Crystal record: AgZnBi (Cmcm)

AgZnBi was derived from CuZnBi (Cmcm) by replacing Cu by Ag.

Structure relaxed by r2SCAN+rVV10 in the program VASP.

Computing times, on virtual CPUs of a shared AMD EPYC server
Method | k-points | One run
r2SCAN+rVV10 (VASP) | 11×9×11 | 6.7 min on 16 CPUs
One run is the wall time to compute the 6-atom cell from scratch, at fixed geometry with those k-points, plus any analysis of its bands, orbitals and charges, which differs between methods.

The density of states is a broadened average over interpolated bands, and can be 20% or more from the value at the Fermi level itself.

The crystal is orthorhombic (Cmcm). Its primitive cell in fractional coordinates:
a, b, c = 3.268, 4.194, 9.875 Å; α, β, γ = 90°, 80.48°, 90°
Ag 0.0468 0.75 0.9063
Ag 0.9532 0.25 0.0937
Zn 0.4272 0.75 0.1456
Zn 0.5728 0.25 0.8544
Bi 0.6772 0.75 0.6456
Bi 0.3228 0.25 0.3544

Property | r2SCAN+rVV10
Formation energy (eV/atom) | 0.075
Volume per atom (Å³) | 22.25
Density of states at E_F (states/eV per atom) | 0.29

It has no band gap in r2SCAN+rVV10.

In r2SCAN+rVV10 it is unstable against its elements.